BaSrLaTaO6 (R3)

BaSrLaTaO6 was derived from Ba2LaTaO6 (R-3) by replacing 50% of the Ba by Sr in an ordered pattern.

The geometry is from r2SCAN (our DFT code, 500 eV cutoff) under symmetry constraints. Single-point runs followed with the hybrid HSE06 (VASP). Values from PBEsol (our DFT code) follow a separate relaxation.

Computing times, on virtual CPUs of a shared AMD EPYC server
Method | k-points | One run
r2SCAN (our DFT code) | 5×5×5 | 56 s on 1 CPU
PBEsol (our DFT code) | 5×5×5 | 32 s on 1 CPU
rSCAN (Quantum ESPRESSO) | 5×5×5 | not given
MS1 (VASP) | 5×5×5 | not given
DD-RSH-CAM (VASP) | 3×3×3 | not given
HSE06 (VASP) | 3×3×3 | not given
HSE06+BSE (VASP) | 5×5×5 | not given
One run is the wall time to compute the 10-atom cell from scratch, at fixed geometry with those k-points, plus any analysis of its bands, orbitals and charges, which differs between methods. One run of DD-RSH-CAM (VASP) leaves out the run for its permittivity. The time of a method with +BSE in its name includes its semilocal bands and screening, but not the run whose gap it borrows.

A static permittivity above about 25 can be sensitive to the pseudopotentials for Ba and Ta. Programs then differ by 10 to 40%, and two that agree can share an error.

Property | r2SCAN | HSE06 | PBEsol
Band gap (eV) | 4.23 | 5.19 | 3.70
Formation energy (eV/atom) | −3.361 | n/a | −3.158
Volume per atom (Å³) | 15.75 | n/a | 15.45
Mean static permittivity | 33.0 | n/a | 34.2
Bulk modulus (GPa) | n/a | n/a | 127
Harmonic-mean electron mass (m_e) | 0.856 | n/a | 0.822

In r2SCAN the gap is indirect; the valence edge is mainly O p; the conduction edge is mainly Ta d and La d.

At 0 K, r2SCAN finds no imaginary vibration at the zone centre. Its r2SCAN energy of mixing from Ba2LaTaO6 and Sr2LaTaO6 in the R-3 structure is +6 meV/atom.

The crystal is trigonal (R3). Its primitive cell in POSCAR format:
BaSrLaTaO6
1.0
3.0576 1.7653 4.8624
-3.0576 1.7653 4.8624
0 -3.5306 4.8624
O Sr Ba La Ta
6 1 1 1 1
Direct
0.2792 0.6378 0.8118
0.7085 0.339 0.2033
0.8118 0.2792 0.6378
0.2033 0.7085 0.339
0.6378 0.8118 0.2792
0.339 0.2033 0.7085
0.2679 0.2679 0.2679
0.75 0.75 0.75
0.0012 0.0012 0.0012
0.5014 0.5014 0.5014